Relaxed structures: Cu3AsS4

In Cu3AsS4, one Cu atom in 12 (site 2 of 2) was replaced by In, Sn or Te. All runs used one cell of 32 atoms, in which the atoms and the lattice relaxed.

In substituting for Cu (site 2 of 2) in Cu3AsS4 (Pmn21), 1 in 12, relaxed in PBEsol:
32
Lattice="0.0292 6.4231 -6.1721 -0.0111 -6.3993 -6.147 -7.4666 -0.0111 -6.1485" pbc="T T T"
S -5.464 2.002 -14.515
Cu -5.61 -4.397 -12.327
As -3.656 -1.055 -12.311
Cu -5.553 2.127 -12.265
Cu -7.414 5.342 -12.25
S -5.757 -2.204 -11.73
S -1.771 -2.198 -11.577
S -3.657 1.129 -11.575
S -5.649 4.227 -11.448
In -5.623 -2.127 -9.268
Cu -1.822 -2.116 -9.342
Cu -3.735 1.109 -9.33
As -0.058 1.084 -9.262
As -7.454 1.193 -9.264
Cu -1.856 4.273 -9.259
Cu -3.653 -5.395 -9.237
Cu -5.582 4.309 -9.189
S -0.015 -1.053 -8.468
S -3.574 -0.982 -8.531
S -1.942 2.174 -8.459
S -3.695 5.315 -8.47
S -1.91 -4.196 -8.446
S -5.516 2.174 -8.436
Cu -1.842 -4.242 -6.195
Cu -0.095 -0.958 -6.212
Cu -1.882 2.076 -6.211
As -3.751 -1.117 -6.074
S -0.035 -5.323 -5.399
S 0.01 1.142 -5.434
S -1.807 -2.151 -5.34
S -3.713 1.058 -5.347
S -0.161 -0.993 -2.187

Sn substituting for Cu (site 2 of 2) in Cu3AsS4 (Pmn21), 1 in 12, relaxed in PBEsol:
32
Lattice="0.0802 6.4489 -6.1935 -0.1028 -6.4129 -6.1564 -7.4905 -0.088 -6.1893" pbc="T T T"
S -5.342 2.048 -14.463
Cu -5.794 -4.61 -12.331
Cu -7.286 5.183 -12.297
Cu -5.525 2.231 -12.242
As -3.719 -1.033 -12.102
S -6.074 -2.422 -11.794
S -7.435 1.152 -11.666
S -3.566 1.267 -11.717
S -5.488 4.295 -11.311
Cu -1.808 -2.241 -9.487
Cu -3.825 1.231 -9.484
Sn -5.727 -2.287 -9.415
As -7.363 1.064 -9.353
S -3.692 -1.021 -9.256
As -0.093 1.056 -9.302
Cu -3.67 -5.46 -9.185
Cu -1.866 4.23 -9.199
Cu -5.533 4.38 -9.029
S -1.844 -4.245 -8.508
S -0.17 -1.062 -8.458
S -1.985 2.077 -8.514
S -5.557 2.172 -8.429
S -3.635 5.332 -8.316
Cu -1.822 -4.113 -6.251
Cu -1.944 1.979 -6.25
As -3.823 -1.12 -6.214
Cu -0.238 -0.876 -6.195
S -1.662 4.143 -5.576
S -0.232 -5.451 -5.406
S -1.965 -2.079 -5.278
S -3.756 0.99 -5.295
S -0.175 -1.142 -2.132

Te substituting for Cu (site 2 of 2) in Cu3AsS4 (Pmn21), 1 in 12, relaxed in PBEsol:
32
Lattice="-0.0148 6.2843 -6.0879 0.002 -6.4787 -6.2924 -7.4708 -0.0877 -6.1977" pbc="T T T"
S -5.405 1.905 -14.559
Cu -5.584 -4.733 -12.604
As -3.56 -1.233 -12.505
Cu -7.452 -1.188 -12.431
Cu -5.526 1.949 -12.329
S -5.535 -2.479 -12.235
Cu -7.411 5.097 -12.111
S -7.409 0.909 -11.594
S -1.794 -2.41 -11.537
S -3.695 0.862 -11.548
S -5.54 4.042 -11.465
Te -6.237 -2.296 -9.875
Cu -3.659 -5.43 -9.402
Cu -1.912 -2.126 -9.304
Cu -3.686 0.83 -9.288
As -0.016 1.018 -9.254
Cu -1.975 4.1 -9.212
Cu -5.647 4.151 -9.216
S -1.93 -4.253 -8.53
S -0.026 -1.145 -8.524
S -5.524 1.966 -8.548
S -3.796 5.209 -8.508
S -3.76 -1.232 -8.368
S -1.985 2.005 -8.41
Cu -1.831 -4.349 -6.266
Cu -1.809 1.984 -6.161
As -3.624 -1.159 -6.145
S -0.001 -5.414 -5.491
S -1.778 -2.258 -5.38
S -3.682 0.974 -5.373
As -0.058 1.147 -3.037
S -0.421 -0.869 -2.012
